Relaxed structures: Mo2SeTe3

In Mo2SeTe3, one Se atom in 6 was replaced by Cl, As or Sb. All runs used one cell of 36 atoms, in which the atoms and the lattice relaxed.

Mo2SeTe3 (P-6m2), relaxed in rev-vdW-DF2 (VASP):
{"group": "P-6m2", "cell": {"a": 3.476, "c": 27.606}, "sites": [["Mo", "1a", 0, 0, 0], ["Mo", "1b", 0, 0, 0.5], ["Mo", "2h", "1/3", "2/3", 0.2423], ["Se", "2g", 0, 0, 0.1841], ["Te", "2g", 0, 0, 0.3093], ["Te", "2h", "1/3", "2/3", 0.0666], ["Te", "2h", "1/3", "2/3", 0.4334]]}

Cl substituting for Se in Mo2SeTe3 (P-6m2), 1 in 6, spin-polarized, relaxed in rev-vdW-DF2 (VASP):
{"group": "P31m", "cell": {"a": 6.017, "c": 27.538}, "sites": [["Cl", "1a", 0, 0, 0.8109], ["Mo", "1a", 0, 0, 0.5005], ["Mo", "1a", 0, 0, 0.9997], ["Mo", "2b", "1/3", "2/3", 0.5006], ["Mo", "2b", "1/3", "2/3", 0.9995], ["Mo", "3c", 0, 0.6504, 0.758], ["Mo", "3c", 0, 0.6665, 0.2424], ["Se", "1a", 0, 0, 0.1841], ["Se", "2b", "1/3", "2/3", 0.1841], ["Se", "2b", "1/3", "2/3", 0.8172], ["Te", "1a", 0, 0, 0.3097], ["Te", "1a", 0, 0, 0.6924], ["Te", "2b", "1/3", "2/3", 0.3097], ["Te", "2b", "1/3", "2/3", 0.689], ["Te", "3c", 0, 0.6663, 0.0664], ["Te", "3c", 0, 0.6664, 0.4338], ["Te", "3c", 0, 0.667, 0.5674], ["Te", "3c", 0, 0.6672, 0.9329]]}

As substituting for Se in Mo2SeTe3 (P-6m2), 1 in 6, relaxed in rev-vdW-DF2 (VASP):
{"group": "P31m", "cell": {"a": 6.035, "c": 27.27}, "sites": [["As", "1a", 0, 0, 0.818], ["Mo", "1a", 0, 0, 0.5009], ["Mo", "1a", 0, 0, 0.9983], ["Mo", "2b", "1/3", "2/3", 0.5009], ["Mo", "2b", "1/3", "2/3", 0.9979], ["Mo", "3c", 0, 0.6654, 0.7608], ["Mo", "3c", 0, 0.6667, 0.2406], ["Se", "1a", 0, 0, 0.182], ["Se", "2b", "1/3", "2/3", 0.182], ["Se", "2b", "1/3", "2/3", 0.8184], ["Te", "1a", 0, 0, 0.3084], ["Te", "1a", 0, 0, 0.6936], ["Te", "2b", "1/3", "2/3", 0.3084], ["Te", "2b", "1/3", "2/3", 0.6925], ["Te", "3c", 0, 0.6662, 0.0652], ["Te", "3c", 0, 0.6666, 0.4337], ["Te", "3c", 0, 0.6669, 0.5683], ["Te", "3c", 0, 0.6683, 0.9308]]}

Sb substituting for Se in Mo2SeTe3 (P-6m2), 1 in 6, relaxed in rev-vdW-DF2 (VASP):
{"group": "P31m", "cell": {"a": 6.053, "c": 27.357}, "sites": [["Mo", "1a", 0, 0, 0.4996], ["Mo", "1a", 0, 0, 0.9995], ["Mo", "2b", "1/3", "2/3", 0.5001], ["Mo", "2b", "1/3", "2/3", 0.999], ["Mo", "3c", 0, 0.6265, 0.7589], ["Mo", "3c", 0, 0.6667, 0.2409], ["Sb", "1a", 0, 0, 0.818], ["Se", "1a", 0, 0, 0.1827], ["Se", "2b", "1/3", "2/3", 0.1827], ["Se", "2b", "1/3", "2/3", 0.8198], ["Te", "1a", 0, 0, 0.3085], ["Te", "1a", 0, 0, 0.7011], ["Te", "2b", "1/3", "2/3", 0.3084], ["Te", "2b", "1/3", "2/3", 0.6878], ["Te", "3c", 0, 0.6661, 0.066], ["Te", "3c", 0, 0.6661, 0.4331], ["Te", "3c", 0, 0.6682, 0.567], ["Te", "3c", 0, 0.6689, 0.9323]]}
